Relaxed structures: Hf2ZrCo3

In Hf2ZrCo3, one Co atom in 12 (14-fold site) was replaced by Ni, Cu or Ir. All runs used one cell of 24 atoms, in which the atoms and the lattice relaxed.

Hf2ZrCo3 (P4/mmm), spin-polarized, relaxed in r2SCAN:
{"group": "P4/mmm", "cell": {"a": 3.178, "c": 9.573}, "sites": [["Co", "1d", 0.5, 0.5, 0.5], ["Co", "2h", 0.5, 0.5, 0.1712], ["Hf", "2g", 0, 0, 0.3347], ["Zr", "1a", 0, 0, 0]]}

Hf2ZrCo3 (P4/mmm), spin-polarized, relaxed in PBEsol:
{"group": "P4/mmm", "cell": {"a": 3.122, "c": 9.404}, "sites": [["Co", "1d", 0.5, 0.5, 0.5], ["Co", "2h", 0.5, 0.5, 0.1738], ["Hf", "2g", 0, 0, 0.3348], ["Zr", "1a", 0, 0, 0]]}

Ni substituting for Co (14-fold site) in Hf2ZrCo3 (P4/mmm), 1 in 12, spin-polarized, relaxed in r2SCAN:
{"group": "I4mm", "cell": {"a": 6.348, "c": 19.181}, "sites": [["Co", "2a", 0, 0, 0.1627], ["Co", "2a", 0, 0, 0.4997], ["Co", "2a", 0, 0, 0.6648], ["Co", "2a", 0, 0, 0.8348], ["Co", "2a", 0, 0, 0], ["Co", "4b", 0, 0.5, 0.1644], ["Co", "4b", 0, 0.5, 0.3352], ["Co", "4b", 0, 0.5, 0.4995], ["Hf", "8c", 0.2494, 0.2494, 0.9173], ["Hf", "8c", 0.2498, 0.2498, 0.5825], ["Ni", "2a", 0, 0, 0.3413], ["Zr", "8c", 0.249, 0.249, 0.2498]]}

Ni substituting for Co (14-fold site) in Hf2ZrCo3 (P4/mmm), 1 in 12, spin-polarized, relaxed in PBEsol:
{"group": "I4mm", "cell": {"a": 6.239, "c": 18.859}, "sites": [["Co", "2a", 0, 0, 0.1597], ["Co", "2a", 0, 0, 0.5005], ["Co", "2a", 0, 0, 0.6644], ["Co", "2a", 0, 0, 0.8355], ["Co", "2a", 0, 0, 0.9995], ["Co", "4b", 0, 0.5, 0.0001], ["Co", "4b", 0, 0.5, 0.1625], ["Co", "4b", 0, 0.5, 0.3367], ["Hf", "8c", 0.249, 0.249, 0.9176], ["Hf", "8c", 0.2498, 0.2498, 0.5825], ["Ni", "2a", 0, 0, 0.3429], ["Zr", "8c", 0.2482, 0.2482, 0.2497]]}

Cu substituting for Co (14-fold site) in Hf2ZrCo3 (P4/mmm), 1 in 12, spin-polarized, relaxed in r2SCAN:
{"group": "I4mm", "cell": {"a": 6.369, "c": 19.163}, "sites": [["Co", "2a", 0, 0, 0.0003], ["Co", "2a", 0, 0, 0.1635], ["Co", "2a", 0, 0, 0.4996], ["Co", "2a", 0, 0, 0.6646], ["Co", "2a", 0, 0, 0.8349], ["Co", "4b", 0, 0.5, 0.0001], ["Co", "4b", 0, 0.5, 0.164], ["Co", "4b", 0, 0.5, 0.3352], ["Cu", "2a", 0, 0, 0.3393], ["Hf", "8c", 0.2486, 0.2486, 0.9176], ["Hf", "8c", 0.2498, 0.2498, 0.5826], ["Zr", "8c", 0.2495, 0.2495, 0.2496]]}

Cu substituting for Co (14-fold site) in Hf2ZrCo3 (P4/mmm), 1 in 12, spin-polarized, relaxed in PBEsol:
{"group": "I4mm", "cell": {"a": 6.255, "c": 18.835}, "sites": [["Co", "2a", 0, 0, 0.0003], ["Co", "2a", 0, 0, 0.1617], ["Co", "2a", 0, 0, 0.4999], ["Co", "2a", 0, 0, 0.6629], ["Co", "2a", 0, 0, 0.8368], ["Co", "4b", 0, 0.5, 0.0007], ["Co", "4b", 0, 0.5, 0.1621], ["Co", "4b", 0, 0.5, 0.3373], ["Cu", "2a", 0, 0, 0.3384], ["Hf", "8c", 0.2482, 0.2482, 0.9182], ["Hf", "8c", 0.2499, 0.2499, 0.5827], ["Zr", "8c", 0.2495, 0.2495, 0.7491]]}

Ir substituting for Co (14-fold site) in Hf2ZrCo3 (P4/mmm), 1 in 12, spin-polarized, relaxed in r2SCAN:
{"group": "I4mm", "cell": {"a": 6.38, "c": 19.178}, "sites": [["Co", "2a", 0, 0, 0.0003], ["Co", "2a", 0, 0, 0.1643], ["Co", "2a", 0, 0, 0.5003], ["Co", "2a", 0, 0, 0.6639], ["Co", "2a", 0, 0, 0.8357], ["Co", "4b", 0, 0.5, 0.1646], ["Co", "4b", 0, 0.5, 0.3356], ["Co", "4b", 0, 0.5, 0.4998], ["Hf", "8c", 0.2477, 0.2477, 0.9182], ["Hf", "8c", 0.2499, 0.2499, 0.0827], ["Ir", "2a", 0, 0, 0.3353], ["Zr", "8c", 0.2475, 0.2475, 0.7491]]}

Ir substituting for Co (14-fold site) in Hf2ZrCo3 (P4/mmm), 1 in 12, spin-polarized, relaxed in PBEsol:
{"group": "I4mm", "cell": {"a": 6.258, "c": 18.935}, "sites": [["Co", "2a", 0, 0, 0.0015], ["Co", "2a", 0, 0, 0.1646], ["Co", "2a", 0, 0, 0.4996], ["Co", "2a", 0, 0, 0.6586], ["Co", "2a", 0, 0, 0.8396], ["Co", "4b", 0, 0.5, 0.0001], ["Co", "4b", 0, 0.5, 0.1632], ["Co", "4b", 0, 0.5, 0.3372], ["Hf", "8c", 0.2474, 0.2474, 0.9188], ["Hf", "8c", 0.2499, 0.2499, 0.5827], ["Ir", "2a", 0, 0, 0.3347], ["Zr", "8c", 0.2455, 0.2455, 0.7486]]}
